Relaxed structures: VW2Si6

Films of VW2Si6 with (001) faces were cut to different thicknesses. Each has the bulk's composition, and bare surfaces. Indices refer to the conventional cell of the ordered crystal (C222). On the hexagonal axes of the simpler crystal in which V and W aren't told apart, (001) is of the type {0001}. The in-plane lattice was held at the bulk's, and all atoms relaxed.

VW2Si6 (C222), relaxed in PBEsol:
{"group": "C222", "cell": {"a": 4.574, "b": 7.953, "c": 6.45}, "sites": [["Si", "4g", 0, 0.3392, 0], ["Si", "8l", 0.2479, 0.4199, 0.328], ["V", "2a", 0, 0, 0], ["W", "4k", 0.25, 0.25, 0.6659]]}

The (001) surface of VW2Si6 (C222), 6.4 Å film, relaxed in r2SCAN:
9
Lattice="4.592 -0.0004 0 -2.2831 3.9697 0 0 0 17.3074" pbc="T T F"
Si 0.027 1.274 6.43
Si 2.282 2.695 6.43
W 2.296 0 6.655
V 0 0 8.654
Si 2.389 1.374 8.654
Si -0.08 2.595 8.654
W 1.154 1.985 10.652
Si 3.477 0.617 10.878
Si -1.169 3.352 10.878

The (001) surface of VW2Si6 (C222), 6.4 Å film, relaxed in PBEsol:
9
Lattice="4.5875 -0.0001 0 -2.2806 3.9654 0 0 0 17.3074" pbc="T T F"
Si 0.026 1.275 6.433
Si 2.281 2.69 6.433
W 2.294 0 6.651
V 0 0 8.654
Si 2.38 1.369 8.654
Si -0.073 2.596 8.654
W 1.153 1.983 10.657
Si 3.472 0.619 10.875
Si -1.165 3.346 10.875

The (001) surface of VW2Si6 (C222), 12.9 Å film, relaxed in r2SCAN:
18
Lattice="4.592 -0.0004 0 -2.2831 3.9697 0 0 0 23.7537" pbc="T T F"
Si 0.016 1.252 6.429
Si 2.293 2.718 6.429
W 2.296 0 6.663
Si 2.36 1.391 8.634
Si -0.051 2.578 8.634
V 0 0 8.678
Si 3.449 0.689 10.762
W 1.154 1.985 10.809
Si -1.14 3.28 10.762
W 2.296 0 12.944
Si -0.021 1.335 12.991
Si 2.33 2.635 12.991
V 0 0 15.076
Si 2.39 1.34 15.119
Si -0.081 2.629 15.119
W 1.154 1.985 17.091
Si 3.502 0.615 17.325
Si -1.193 3.354 17.325

The (001) surface of VW2Si6 (C222), 12.9 Å film, relaxed in PBEsol:
18
Lattice="4.5875 -0.0001 0 -2.2806 3.9654 0 0 0 23.7537" pbc="T T F"
Si 0.016 1.254 6.432
Si 2.291 2.712 6.432
W 2.294 0 6.663
Si 2.353 1.386 8.638
Si -0.047 2.579 8.638
V 0 0 8.68
Si 3.447 0.685 10.764
W 1.153 1.983 10.811
Si -1.141 3.28 10.764
W 2.294 0 12.943
Si -0.019 1.33 12.99
Si 2.326 2.635 12.99
V 0 0 15.073
Si 2.381 1.337 15.115
Si -0.075 2.628 15.115
W 1.153 1.983 17.091
Si 3.496 0.617 17.321
Si -1.189 3.349 17.321

The (001) surface of VW2Si6 (C222), 19.3 Å film, relaxed in r2SCAN:
27
Lattice="4.592 -0.0004 0 -2.2831 3.9697 0 0 0 30.1999" pbc="T T F"
Si 0.015 1.252 6.429
Si 2.293 2.717 6.429
W 2.296 0 6.658
Si 2.361 1.39 8.629
Si -0.052 2.579 8.629
V 0 0 8.681
Si 3.447 0.689 10.756
W 1.154 1.985 10.807
Si -1.138 3.28 10.756
W 2.296 0 12.942
Si -0.028 1.319 12.98
Si 2.337 2.651 12.98
V 0 0 15.1
Si 2.344 1.348 15.1
Si -0.035 2.621 15.1
Si 3.466 0.687 17.219
Si -1.157 3.283 17.219
W 1.154 1.985 17.258
W 2.296 0 19.393
Si -0.02 1.337 19.444
Si 2.329 2.633 19.444
V 0 0 21.519
Si 2.389 1.342 21.571
Si -0.08 2.628 21.571
W 1.154 1.985 23.542
Si 3.502 0.616 23.771
Si -1.193 3.353 23.771

The (001) surface of VW2Si6 (C222), 19.3 Å film, relaxed in PBEsol:
27
Lattice="4.5875 -0.0001 0 -2.2806 3.9654 0 0 0 30.1999" pbc="T T F"
Si 0.016 1.254 6.435
Si 2.291 2.711 6.435
W 2.294 0 6.662
Si 2.354 1.386 8.636
Si -0.047 2.58 8.636
V 0 0 8.686
Si 3.445 0.685 10.76
W 1.153 1.983 10.812
Si -1.138 3.28 10.76
W 2.294 0 12.945
Si -0.026 1.316 12.982
Si 2.333 2.649 12.982
V 0 0 15.1
Si 2.339 1.345 15.1
Si -0.033 2.62 15.1
Si 3.463 0.684 17.218
Si -1.156 3.281 17.218
W 1.153 1.983 17.255
W 2.294 0 19.388
Si -0.018 1.332 19.44
Si 2.325 2.633 19.44
V 0 0 21.514
Si 2.381 1.338 21.564
Si -0.075 2.627 21.564
W 1.153 1.983 23.538
Si 3.496 0.617 23.765
Si -1.189 3.348 23.765
